Relaxed structures: In2Ga4PAs5

In In2Ga4PAs5, one Ga atom in 8 (next to 3 As and 1 P) was replaced by Al or Zn. All runs used one cell of 24 atoms, in which the atoms and the lattice relaxed.

Al substituting for Ga (next to 3 As and 1 P) in In2Ga4PAs5 (Pmm2), 1 in 8, relaxed in PBEsol (VASP):
24
Lattice="-4.0766 0 -5.767 4.0766 0 -5.767 0 -12.2162 -0.0001" pbc="T T T"
Al 0 -8.096 -11.517
Ga 0 -4.112 -11.516
In 0 0 -11.514
P 0 -6.103 -10.244
As 0 -10.049 -10.021
As 0 -2.165 -10.019
Ga -2.036 -10.138 -8.639
Ga 2.036 -10.138 -8.639
Ga -2.038 -2.081 -8.637
Ga 2.038 -2.081 -8.637
As -2.039 -0.001 -7.356
As 2.039 -0.001 -7.356
As -2.037 -8.204 -7.135
As 2.037 -8.204 -7.135
As -2.038 -4.015 -7.134
As 2.038 -4.015 -7.134
Ga 0 -8.098 -5.753
Ga 0 -4.119 -5.749
In 0 0.001 -5.747
P 0 -6.109 -4.476
As 0 -10.047 -4.252
As 0 -2.169 -4.252
In -2.038 -6.109 -2.959
In 2.038 -6.109 -2.959

Zn substituting for Ga (next to 3 As and 1 P) in In2Ga4PAs5 (Pmm2), 1 in 8, relaxed in PBEsol (VASP):
24
Lattice="-4.0631 -0.0077 -5.7418 4.0631 -0.0077 -5.7418 0 -12.2554 -0.0162" pbc="T T T"
Zn 0 -8.103 -11.477
In 0 -12.248 -11.441
Ga 0 -4.148 -11.435
P 0 -6.142 -10.227
As 0 -10.067 -10.032
As 0 -2.179 -9.975
Ga -2.003 -10.164 -8.617
Ga 2.003 -10.164 -8.617
Ga -2.035 -2.1 -8.581
Ga 2.035 -2.1 -8.581
As -2.04 -12.262 -7.348
As 2.04 -12.262 -7.348
As -2.052 -8.252 -7.115
As 2.052 -8.252 -7.115
As -2.039 -4.052 -7.109
As 2.039 -4.052 -7.109
Ga 0 -8.131 -5.783
In 0 -12.249 -5.723
Ga 0 -4.157 -5.722
P 0 -6.154 -4.468
As 0 -10.075 -4.251
As 0 -2.185 -4.243
In -2.052 -6.157 -2.953
In 2.052 -6.157 -2.953
